Relaxed structures: CsNiRhCl6

Shear strain was applied to CsNiRhCl6 between [11-20] and [1-100]. The strain is the decrease of the right angle between them, in hundredths of a radian. Indices refer to the conventional cell of the ordered crystal (P-31m). Only the atoms relaxed in the strained cells.

CsNiRhCl6 (P-31m), spin-polarized, relaxed in PBEsol (VASP):
{"group": "P-31m", "cell": {"a": 6.113, "c": 15.655}, "sites": [["Cl", "6k", 0, 0.3562, 0.4183], ["Cl", "6k", 0, 0.3749, 0.9158], ["Cs", "2e", 0, 0, 0.2294], ["Ni", "2c", "1/3", "2/3", 0], ["Rh", "2d", "1/3", "2/3", 0.5]]}

CsNiRhCl6 (P-31m), +1.5% shear strain between [11-20] and [1-100], spin-polarized, relaxed in PBEsol (VASP):
{"group": "P-1", "cell": {"a": 6.073, "b": 6.113, "c": 15.648, "alpha": 90.0, "beta": 90.0, "gamma": 119.35}, "sites": [["Cl", "2i", 0.1241, 0.6243, 0.0841], ["Cl", "2i", 0.1261, 0.9999, 0.9155], ["Cl", "2i", 0.1429, 0.6439, 0.5823], ["Cl", "2i", 0.1446, 0.0014, 0.4188], ["Cl", "2i", 0.4976, 0.3552, 0.5818], ["Cl", "2i", 0.4999, 0.3749, 0.0843], ["Cs", "2i", 0.4942, 0.9973, 0.2292], ["Ni", "2i", 0.1666, 0.3322, 0], ["Rh", "2i", 0.1666, 0.3353, 0.5]]}

CsNiRhCl6 (P-31m), +3% shear strain between [11-20] and [1-100], spin-polarized, relaxed in PBEsol (VASP):
{"group": "P-1", "cell": {"a": 6.033, "b": 6.113, "c": 15.648, "alpha": 90.0, "beta": 90.0, "gamma": 118.71}, "sites": [["Cl", "2i", 0.1231, 0.6232, 0.0839], ["Cl", "2i", 0.1275, 0.0005, 0.9154], ["Cl", "2i", 0.1415, 0.6447, 0.5827], ["Cl", "2i", 0.1438, 0.9989, 0.4192], ["Cl", "2i", 0.4979, 0.3552, 0.5824], ["Cl", "2i", 0.4995, 0.3744, 0.0843], ["Cs", "2i", 0.4887, 0.9951, 0.2301], ["Ni", "2i", 0.1667, 0.331, 0], ["Rh", "2i", 0.1687, 0.3363, 0.4999]]}

CsNiRhCl6 (P-31m), +4.5% shear strain between [11-20] and [1-100], spin-polarized, relaxed in PBEsol (VASP):
{"group": "P-1", "cell": {"a": 5.994, "b": 6.114, "c": 15.648, "alpha": 90.0, "beta": 90.0, "gamma": 118.05}, "sites": [["Cl", "2i", 0.1231, 0.6225, 0.0839], ["Cl", "2i", 0.1276, 0.9997, 0.9152], ["Cl", "2i", 0.1426, 0.6439, 0.5826], ["Cl", "2i", 0.1431, 0.9979, 0.4193], ["Cl", "2i", 0.499, 0.6249, 0.9157], ["Cl", "2i", 0.4991, 0.6432, 0.4177], ["Cs", "2i", 0.4843, 0.9941, 0.2296], ["Ni", "2i", 0.1667, 0.3301, 0], ["Rh", "2i", 0.1688, 0.3357, 0.4999]]}
